Computed properties of PbSb2O6 (Pmma)

This crystal was modelled from BaNb2O6 (Pmma) by replacing Ba by Pb, then replacing Nb by Sb.

How was it computed?
VASP relaxed the cell in r2SCAN, with PBE PAW potentials (O, Sb, Pb_d), a 520 eV cutoff, Gaussian smearing of 0.02 eV. That geometry also served for the hybrid HSE06 (VASP).

Computing times, on virtual CPUs of a shared AMD EPYC server
Method | k-points | One run
r2SCAN (VASP) | 2×6×4 | not given
r2SCAN (GPAW) | 2×6×4 | 16 min on 8 CPUs
M08-SO (VASP) | 1×3×2 | not given
HSE06 (VASP) | 1×3×2 | not given
One run is the wall time to compute the 18-atom cell from scratch, at fixed geometry with those k-points, plus any analysis of its bands, orbitals and charges, which differs between methods.

A machine-learned potential finds that this structure, once disturbed, distorts and gains at least 43 meV per atom. Spin-orbit coupling is left out of the properties listed below, though the crystal holds Pb and Sb.

Where are the atoms?
{"space_group": "Pmma (No. 51)", "abc_angstrom": [10.171, 3.851, 6.237], "angles": [90, 90, 90], "sites": [["O", "2b", 0, 0.5, 0], ["O", "2f", 0.75, 0.5, 0.1519], ["O", "4i", 0.0772, 0, 0.7029], ["O", "4j", 0.1144, 0.5, 0.3988], ["Sb", "4j", 0.0745, 0.5, 0.7191], ["Pb", "2e", 0.25, 0, 0.2318]]}

What does the calculation predict?
Property | Method and value
Band gap (eV) | r2SCAN gives 2.26, HSE06 gives 3.26
Formation energy (eV/atom) | r2SCAN gives −1.507
Volume per atom (Å³) | r2SCAN gives 13.57
Harmonic-mean electron mass (m_e) | r2SCAN gives 0.803

In r2SCAN the gap is indirect; the valence edge is mainly O p; the conduction edge is mainly Sb s and O p. M08-SO typically makes a semiconductor's gap 1.7 eV too wide. The hybrid M08-SO in the program VASP disagrees on the band gap, giving 6.43 eV.

What has been measured?
A sample of this composition has been made, with a cell that fits P-31m (Basso et al., 1996).

What is known of its stability?
At 0 K, the machine-learned potential MACE-MPA-0 finds it unstable, with imaginary vibration at the zone centre (down to 61i cm⁻¹).